Relaxed structures: YFe2O4

In YFe2O4, one Fe atom in 8 was replaced by Co, Ni or Ga. All runs used one cell of 28 atoms, in which the atoms and the lattice relaxed.

YFe2O4 (P2/m), spin-polarized, relaxed in r2SCAN:
{"group": "P2/m", "cell": {"a": 5.968, "b": 3.506, "c": 8.538, "beta": 103.99}, "sites": [["Fe", "2m", 0.1938, 0, 0.6369], ["Fe", "2n", 0.306, 0.5, 0.363], ["O", "2m", 0.1443, 0, 0.3843], ["O", "2m", 0.2906, 0, 0.8728], ["O", "2n", 0.209, 0.5, 0.1271], ["O", "2n", 0.3562, 0.5, 0.6164], ["Y", "1a", 0, 0, 0], ["Y", "1e", 0.5, 0.5, 0]]}

YFe2O4 (started in P2/m), spin-polarized, relaxed in PBEsol:
{"group": "C2/m", "cell": {"a": 5.95, "b": 3.464, "c": 8.48, "beta": 105.21}, "sites": [["Fe", "4i", 0.1892, 0, 0.6355], ["O", "4i", 0.1458, 0, 0.3834], ["O", "4i", 0.2137, 0.5, 0.1281], ["Y", "2a", 0, 0, 0]]}

YFe2O4 (P2/m), spin-polarized, relaxed in HISS (doubtful: the cells may differ in a second way, such as a distortion that only some of them made, so their differences needn't come from the stated change):
{"group": "P2/m", "cell": {"a": 5.946, "b": 3.523, "c": 8.495, "beta": 104.2}, "sites": [["Fe", "2m", 0.1911, 0, 0.6354], ["Fe", "2n", 0.3085, 0.5, 0.3646], ["O", "2m", 0.1468, 0, 0.3848], ["O", "2m", 0.2913, 0, 0.8729], ["O", "2n", 0.2089, 0.5, 0.1272], ["O", "2n", 0.3527, 0.5, 0.6149], ["Y", "1a", 0, 0, 0], ["Y", "1e", 0.5, 0.5, 0]]}

YFe2O4 (P2/m), spin-polarized, relaxed in HSE06 (doubtful: the cells may differ in a second way, such as a distortion that only some of them made, so their differences needn't come from the stated change):
{"group": "P2/m", "cell": {"a": 5.963, "b": 3.523, "c": 8.526, "beta": 104.2}, "sites": [["Fe", "2m", 0.192, 0, 0.6359], ["Fe", "2n", 0.3078, 0.5, 0.3642], ["O", "2m", 0.1461, 0, 0.3844], ["O", "2m", 0.2911, 0, 0.8731], ["O", "2n", 0.2091, 0.5, 0.127], ["O", "2n", 0.3536, 0.5, 0.6153], ["Y", "1a", 0, 0, 0], ["Y", "1e", 0.5, 0.5, 0]]}

Co substituting for Fe in YFe2O4 (P2/m), 1 in 8, spin-polarized, relaxed in r2SCAN:
28
Lattice="-3.4932 -5.9849 0.0242 3.4932 -5.9849 0.0242 0 3.959 8.2696" pbc="T T T"
Y 1.747 -2.991 0.113
O 0.04 -7.98 1.099
O -1.747 -4.976 1.082
O 1.747 -5.022 1.084
O -0.04 -1.995 1.074
Fe -1.747 -4.9 3.01
Fe 1.747 -4.909 3.026
Fe -0.038 -1.91 3.028
Fe 0.038 -7.895 3.052
O -0.022 -5.91 3.196
O -1.747 -2.988 3.185
O 1.747 -2.933 3.167
O 0.022 0.075 3.172
O -0.027 -8.052 5.113
O -1.747 -5.099 5.052
O 1.747 -5.075 5.142
O 0.027 -2.067 5.088
Fe -0.004 -6.091 5.308
Fe 1.747 -3.092 5.256
Fe 0.004 -0.106 5.284
Co -1.747 -3.102 5.368
O 1.747 -3.012 7.22
O 0.027 -0.023 7.237
O -0.027 -6.008 7.262
O -1.747 -3.052 7.298
Y 1.747 -5.014 8.249
Y 0.006 -2.033 8.279
Y 3.487 -2.033 8.279

Co substituting for Fe in YFe2O4 (P2/m), 1 in 8, spin-polarized, relaxed in PBEsol:
28
Lattice="-3.4638 -5.945 0.0904 3.4638 -5.945 0.0904 0 3.8405 8.103" pbc="T T T"
Y -1.732 -2.97 0.104
Y 1.732 -2.969 0.101
O -1.732 -4.967 1.124
O 1.732 -4.979 1.109
O -0.004 -1.946 1.096
O 0.004 -7.891 1.187
Fe 1.732 -4.885 3.025
Fe -0.005 -1.884 3.023
Fe 0.005 -7.829 3.114
Fe -1.732 -4.846 3.053
O -1.732 -2.924 3.136
O 1.732 -2.933 3.149
O 0.011 0.066 3.144
O -0.011 -5.879 3.235
O 0.001 -8.099 5.144
O -1.732 -5.145 5.092
O 1.732 -5.125 5.088
O -0.001 -2.154 5.054
Co -1.732 -3.221 5.237
Fe 1.732 -3.174 5.228
Fe -0.009 -0.195 5.199
Fe 0.009 -6.14 5.289
O -0.003 -0.109 7.129
O 0.003 -6.054 7.22
O -1.732 -3.142 7.173
O 1.732 -3.13 7.152
Y -0.007 -2.113 8.137
Y 0.007 -8.058 8.227

Co substituting for Fe in YFe2O4 (P2/m), 1 in 8, spin-polarized, relaxed in HISS (doubtful: the cells may differ in a second way, such as a distortion that only some of them made, so their differences needn't come from the stated change):
28
Lattice="-3.4726 -5.9795 -0.0178 3.4726 -5.9795 -0.0178 0 4.0141 8.4179" pbc="T T T"
Y 1.736 -2.993 0.016
O 0.028 -7.982 0.965
O 1.736 -5.03 0.96
O -0.028 -2.003 0.983
O -1.736 -4.993 1.051
Fe 0.037 -7.947 2.983
Fe 1.736 -4.957 2.954
Fe -1.736 -4.937 2.981
Fe -0.037 -1.968 3.001
O -0.081 -5.881 3.313
O -1.736 -3.06 3.261
O 0.081 0.098 3.33
O 1.736 -2.947 3.385
O -0.06 -7.894 5.233
O -1.736 -5.049 5.191
O 1.736 -4.982 5.255
Fe 1.736 -2.972 5.324
O 0.06 -1.914 5.251
Fe -0.009 -5.987 5.357
Co -1.736 -3.001 5.415
Fe 0.009 -0.007 5.375
O -0.004 -5.949 7.276
O 1.736 -2.978 7.256
O 0.004 0.031 7.294
O -1.736 -2.978 7.35
Y 1.736 -4.955 8.338
Y 0.006 -1.99 8.334
Y 3.467 -1.99 8.334

Co substituting for Fe in YFe2O4 (P2/m), 1 in 8, spin-polarized, relaxed in HSE06 (doubtful: the cells may differ in a second way, such as a distortion that only some of them made, so their differences needn't come from the stated change):
28
Lattice="-3.4844 -5.988 -0.0128 3.4844 -5.988 -0.0128 0 4.0127 8.4093" pbc="T T T"
Y 1.742 -2.998 0.033
O 0.031 -7.996 0.98
O -1.742 -4.998 1.049
O 1.742 -5.04 0.978
O -0.031 -2.008 0.992
Fe 0.046 -7.944 2.998
Fe -1.742 -4.934 2.984
Fe 1.742 -4.949 2.963
Fe -0.046 -1.956 3.011
O -0.074 -5.883 3.303
O -1.742 -3.05 3.256
O 0.074 0.105 3.316
O 1.742 -2.932 3.367
O -0.056 -7.926 5.23
O -1.742 -5.065 5.182
O 1.742 -4.999 5.25
O 0.056 -1.938 5.243
Fe 1.742 -3 5.315
Fe -0.009 -6.017 5.353
Co -1.742 -3.026 5.419
Fe 0.009 -0.029 5.366
O -0.008 -5.965 7.282
O 1.742 -2.984 7.258
O 0.008 0.022 7.294
O -1.742 -2.994 7.355
Y 1.742 -4.968 8.331
Y 0.006 -2 8.337
Y 3.479 -2 8.337

Ni substituting for Fe in YFe2O4 (P2/m), 1 in 8, spin-polarized, relaxed in r2SCAN (doubtful: the cell's symmetry or starting geometry may have kept it from a lower structure):
28
Lattice="-3.4975 -6.0649 -0.005 3.4975 -6.0649 -0.005 0 4.0506 8.1293" pbc="T T T"
Y -3.47 -6.065 0.043
Y -0.028 -6.065 0.043
Y -1.749 -3.045 0.235
O 1.749 -4.952 0.95
O -0.114 -8.112 0.997
O 0.114 -2.047 1.002
O -1.749 -5.096 1.16
Fe 1.749 -4.978 2.845
Fe -0.02 -8.059 2.926
Fe 0.02 -1.994 2.931
O -1.749 -2.944 3.026
O 0.124 -6.081 3.074
Fe -1.749 -5.024 3.091
O 1.749 -3.039 3.147
O -0.124 -0.016 3.079
O -0.145 -8.124 5.011
O -1.749 -5.418 5.01
O 1.749 -5.038 4.973
O 0.145 -2.059 5.016
Ni -1.749 -2.495 5.118
Fe 0.087 -6.191 5.184
Fe -0.087 -0.126 5.189
Fe 1.749 -3.129 5.276
O -1.749 -2.904 7.048
O 0.12 -6.069 7.1
O -0.12 -0.004 7.105
O 1.749 -3.079 7.185
Y -1.749 -5.006 7.778

Ni substituting for Fe in YFe2O4 (P2/m), 1 in 8, spin-polarized, relaxed in PBEsol:
28
Lattice="-3.4726 -6.0595 0.0085 3.4726 -6.0595 0.0085 0 4.0291 7.923" pbc="T T T"
Y -0.024 -6.055 0.118
Y 0.024 0.005 0.109
Y -1.736 -3.042 0.271
O 1.736 -4.892 0.915
O -0.14 -8.118 1.003
O 0.14 -2.058 0.995
O -1.736 -5.079 1.172
Fe 1.736 -4.898 2.78
Fe -0.03 -8.022 2.902
O 0.093 -6.068 2.937
Fe 0.03 -1.963 2.893
O -0.093 -0.009 2.928
O -1.736 -3.022 2.96
Fe -1.736 -4.986 3.078
O 1.736 -3.022 3.081
O 1.736 -5.069 4.829
O -0.128 -8.174 4.903
O -1.736 -5.472 4.909
O 0.128 -2.114 4.894
Fe 0.123 -6.24 5.042
Ni -1.736 -2.429 4.979
Fe -0.123 -0.181 5.034
Fe 1.736 -3.188 5.181
O 0.141 -6.095 6.942
O -1.736 -2.885 6.855
O -0.141 -0.036 6.933
O 1.736 -3.098 7.066
Y -1.736 -5.018 7.518

Ni substituting for Fe in YFe2O4 (P2/m), 1 in 8, spin-polarized, relaxed in HSE06 (doubtful: the cell's symmetry or starting geometry may have kept it from a lower structure):
28
Lattice="-3.4987 -6.0655 -0.0023 3.4987 -6.0655 -0.0023 0 4.0473 8.1876" pbc="T T T"
Y -3.462 -6.071 0.021
Y -0.037 -6.071 0.021
Y -1.749 -3.046 0.223
O -0.104 -8.107 0.983
O 1.749 -4.979 0.972
O 0.104 -2.042 0.985
O -1.749 -5.098 1.125
Fe -0.03 -8.104 2.922
Fe 1.749 -5.02 2.872
Fe 0.03 -2.039 2.925
O -1.749 -2.912 3.031
Fe -1.749 -5.025 3.089
O 0.178 -6.095 3.173
O 1.749 -3.082 3.176
O -0.178 -0.029 3.175
O -0.17 -8.088 5.056
O -1.749 -5.433 5.081
O 1.749 -5.008 5.053
O 0.17 -2.023 5.058
Fe 0.076 -6.175 5.232
Ni -1.749 -2.47 5.166
Fe -0.076 -0.11 5.235
Fe 1.749 -3.094 5.318
O 0.111 -6.075 7.143
O -1.749 -2.929 7.117
O -0.111 -0.009 7.146
O 1.749 -3.073 7.22
Y -1.749 -5.011 7.856

Ga substituting for Fe in YFe2O4 (P2/m), 1 in 8, spin-polarized, relaxed in r2SCAN:
28
Lattice="-3.4933 -5.9847 0.0063 3.4933 -5.9847 0.0063 0 3.9835 8.2898" pbc="T T T"
Y 1.747 -2.995 0.043
O -1.747 -4.998 1.005
O 0.023 -7.989 1.066
O 1.747 -4.995 1.067
O -0.023 -2.005 1.059
Fe 0.003 -7.898 3.024
Fe -1.747 -4.961 2.954
Fe 1.747 -4.89 3.028
Fe -0.003 -1.913 3.018
O 0.026 -5.933 3.19
O 1.747 -2.911 3.183
O -0.026 0.052 3.184
O -1.747 -2.936 3.297
O 0.05 -8.083 5.147
O 1.747 -5.07 5.107
O -1.747 -4.946 5.125
O -0.05 -2.099 5.14
Fe -0.037 -6.06 5.283
Fe 1.747 -3.085 5.279
Ga -1.747 -3.036 5.316
Fe 0.037 -0.075 5.277
O -0.03 -5.987 7.239
O -1.747 -3.009 7.215
O 1.747 -2.987 7.232
O 0.03 -0.003 7.232
Y 1.747 -5.004 8.232
Y 0.012 -2.002 8.29
Y 3.481 -2.002 8.29

Ga substituting for Fe in YFe2O4 (P2/m), 1 in 8, spin-polarized, relaxed in PBEsol:
28
Lattice="-3.4631 -5.9735 0.0931 3.4631 -5.9735 0.0931 0 3.8556 8.0859" pbc="T T T"
Y 0.027 -5.966 0.095
Y 3.436 -5.966 0.095
Y 1.732 -2.98 0.243
O -1.732 -4.928 1.058
O -0.083 -1.971 1.076
O 0.083 -7.945 1.17
O 1.732 -4.993 1.157
Fe -1.732 -4.936 2.953
Fe -0.042 -1.904 3.016
Fe 0.042 -7.877 3.109
Fe 1.732 -4.887 3.105
O 1.732 -2.906 3.096
O 0.004 0.058 3.105
O -0.004 -5.915 3.198
O -1.732 -3.014 3.233
O -1.732 -5.058 5.029
O -0.039 -2.231 5.078
O 0.039 -8.204 5.171
O 1.732 -5.176 5.183
Fe 1.732 -3.201 5.166
Fe 0.03 -0.21 5.171
Fe -0.03 -6.184 5.264
Ga -1.732 -3.165 5.301
O 1.732 -3.084 7.118
O 0.084 -0.131 7.111
O -0.084 -6.105 7.204
O -1.732 -3.156 7.184
Y 1.732 -5.099 8.035

Ga substituting for Fe in YFe2O4 (P2/m), 1 in 8, spin-polarized, relaxed in HISS (doubtful: the cells may differ in a second way, such as a distortion that only some of them made, so their differences needn't come from the stated change):
28
Lattice="-3.4636 -5.999 -0.0269 3.4636 -5.999 -0.0269 0 4.0391 8.4262" pbc="T T T"
Y 0.008 -5.982 0.034
Y 3.455 -5.982 0.034
Y 1.732 -3.002 0.037
O -1.732 -4.997 1.028
O -0.003 -8.004 1.064
O 1.732 -4.98 1.114
O 0.003 -2.005 1.091
Fe 0.013 -7.967 2.992
Fe 1.732 -4.999 3.046
Fe -1.732 -4.928 2.975
Fe -0.013 -1.968 3.019
O 0.081 -6.079 3.128
O 1.732 -2.968 3.139
O -1.732 -2.868 3.158
O -0.081 -0.08 3.155
O 1.732 -4.994 4.983
O 0.111 -8.083 5.067
O -1.732 -4.817 5.092
O -0.111 -2.084 5.093
Fe -0.033 -5.985 5.374
Ga -1.732 -2.977 5.442
Fe 1.732 -2.985 5.415
Fe 0.033 0.014 5.401
O -1.732 -2.95 7.329
O -0.028 -5.956 7.383
O 1.732 -2.923 7.417
O 0.028 0.043 7.41
Y 1.732 -4.959 8.367

Ga substituting for Fe in YFe2O4 (P2/m), 1 in 8, spin-polarized, relaxed in HSE06 (doubtful: the cells may differ in a second way, such as a distortion that only some of them made, so their differences needn't come from the stated change):
28
Lattice="-3.4777 -6.0118 -0.0252 3.4777 -6.0118 -0.0252 0 4.0453 8.4118" pbc="T T T"
Y 0.01 -5.994 0.035
Y 3.468 -5.994 0.035
Y 1.739 -3.009 0.043
O -1.739 -4.998 1.024
O 0.01 -8.027 1.063
O 1.739 -4.993 1.111
O -0.01 -2.015 1.088
Fe 0.01 -7.971 2.995
Fe -1.739 -4.928 2.967
Fe -0.01 -1.959 3.021
O 0.077 -6.08 3.121
Fe 1.739 -4.991 3.05
O 1.739 -2.972 3.135
O -0.077 -0.068 3.146
O -1.739 -2.877 3.201
O 1.739 -5.026 4.995
O 0.094 -8.101 5.074
O -1.739 -4.851 5.088
O -0.094 -2.089 5.099
Fe -0.046 -6.015 5.358
Ga -1.739 -2.989 5.415
Fe 1.739 -3.003 5.401
Fe 0.046 -0.003 5.383
O -1.739 -2.96 7.322
O -0.034 -5.972 7.368
O 1.739 -2.924 7.399
O 0.034 0.04 7.393
Y 1.739 -4.972 8.319
